Relaxed structures: Ga3B4N4P3

Hydrostatic pressure was applied to Ga3B4N4P3. The atoms and the lattice relaxed at each pressure.

Ga3B4N4P3 (R3m), at 1.5 GPa, relaxed in r2SCAN+rVV10 (VASP):
{"group": "R3m", "cell": {"a": 2.966, "c": 61.195}, "sites": [["B", "3a", 0, 0, 0.1591], ["B", "3a", 0, 0, 0.2801], ["B", "3a", 0, 0, 0.8694], ["B", "3a", 0, 0, 0.9916], ["Ga", "3a", 0, 0, 0.4092], ["Ga", "3a", 0, 0, 0.5758], ["Ga", "3a", 0, 0, 0.6983], ["N", "3a", 0, 0, 0.2549], ["N", "3a", 0, 0, 0.3767], ["N", "3a", 0, 0, 0.5441], ["N", "3a", 0, 0, 0.6658], ["P", "3a", 0, 0, 0.1277], ["P", "3a", 0, 0, 0.8376], ["P", "3a", 0, 0, 0.9596]]}

Ga3B4N4P3 (R3m), at 1.5 GPa, relaxed in rev-vdW-DF2 (VASP):
{"group": "R3m", "cell": {"a": 2.977, "c": 61.346}, "sites": [["B", "3a", 0, 0, 0.0083], ["B", "3a", 0, 0, 0.1307], ["B", "3a", 0, 0, 0.7199], ["B", "3a", 0, 0, 0.841], ["Ga", "3a", 0, 0, 0.3016], ["Ga", "3a", 0, 0, 0.4243], ["Ga", "3a", 0, 0, 0.5903], ["N", "3a", 0, 0, 0.3342], ["N", "3a", 0, 0, 0.4561], ["N", "3a", 0, 0, 0.6231], ["N", "3a", 0, 0, 0.7451], ["P", "3a", 0, 0, 0.0403], ["P", "3a", 0, 0, 0.1625], ["P", "3a", 0, 0, 0.8725]]}

Ga3B4N4P3 (R3m), at 3 GPa, relaxed in r2SCAN+rVV10 (VASP):
{"group": "R3m", "cell": {"a": 2.958, "c": 60.825}, "sites": [["B", "3a", 0, 0, 0.1587], ["B", "3a", 0, 0, 0.2802], ["B", "3a", 0, 0, 0.8691], ["B", "3a", 0, 0, 0.9919], ["Ga", "3a", 0, 0, 0.4098], ["Ga", "3a", 0, 0, 0.5757], ["Ga", "3a", 0, 0, 0.6987], ["N", "3a", 0, 0, 0.2548], ["N", "3a", 0, 0, 0.3772], ["N", "3a", 0, 0, 0.5438], ["N", "3a", 0, 0, 0.6661], ["P", "3a", 0, 0, 0.1271], ["P", "3a", 0, 0, 0.8372], ["P", "3a", 0, 0, 0.9598]]}

Ga3B4N4P3 (R3m), at 3 GPa, relaxed in rev-vdW-DF2 (VASP):
{"group": "R3m", "cell": {"a": 2.968, "c": 60.903}, "sites": [["B", "3a", 0, 0, 0.008], ["B", "3a", 0, 0, 0.131], ["B", "3a", 0, 0, 0.7198], ["B", "3a", 0, 0, 0.8416], ["Ga", "3a", 0, 0, 0.3011], ["Ga", "3a", 0, 0, 0.4244], ["Ga", "3a", 0, 0, 0.5896], ["N", "3a", 0, 0, 0.3339], ["N", "3a", 0, 0, 0.4564], ["N", "3a", 0, 0, 0.6225], ["N", "3a", 0, 0, 0.7451], ["P", "3a", 0, 0, 0.0401], ["P", "3a", 0, 0, 0.1631], ["P", "3a", 0, 0, 0.8733]]}

Ga3B4N4P3 (R3m), at 4.5 GPa, relaxed in r2SCAN+rVV10 (VASP):
{"group": "R3m", "cell": {"a": 2.949, "c": 60.377}, "sites": [["B", "3a", 0, 0, 0.0077], ["B", "3a", 0, 0, 0.1312], ["B", "3a", 0, 0, 0.7198], ["B", "3a", 0, 0, 0.842], ["Ga", "3a", 0, 0, 0.3008], ["Ga", "3a", 0, 0, 0.4246], ["Ga", "3a", 0, 0, 0.5893], ["N", "3a", 0, 0, 0.3335], ["N", "3a", 0, 0, 0.4566], ["N", "3a", 0, 0, 0.6221], ["N", "3a", 0, 0, 0.7453], ["P", "3a", 0, 0, 0.0401], ["P", "3a", 0, 0, 0.1634], ["P", "3a", 0, 0, 0.8737]]}

Ga3B4N4P3 (R3m), at 4.5 GPa, relaxed in rev-vdW-DF2 (VASP):
{"group": "R3m", "cell": {"a": 2.959, "c": 60.502}, "sites": [["B", "3a", 0, 0, 0.1578], ["B", "3a", 0, 0, 0.2803], ["B", "3a", 0, 0, 0.8686], ["B", "3a", 0, 0, 0.9923], ["Ga", "3a", 0, 0, 0.4111], ["Ga", "3a", 0, 0, 0.5754], ["Ga", "3a", 0, 0, 0.6994], ["N", "3a", 0, 0, 0.2548], ["N", "3a", 0, 0, 0.3781], ["N", "3a", 0, 0, 0.5433], ["N", "3a", 0, 0, 0.6665], ["P", "3a", 0, 0, 0.126], ["P", "3a", 0, 0, 0.8365], ["P", "3a", 0, 0, 0.96]]}
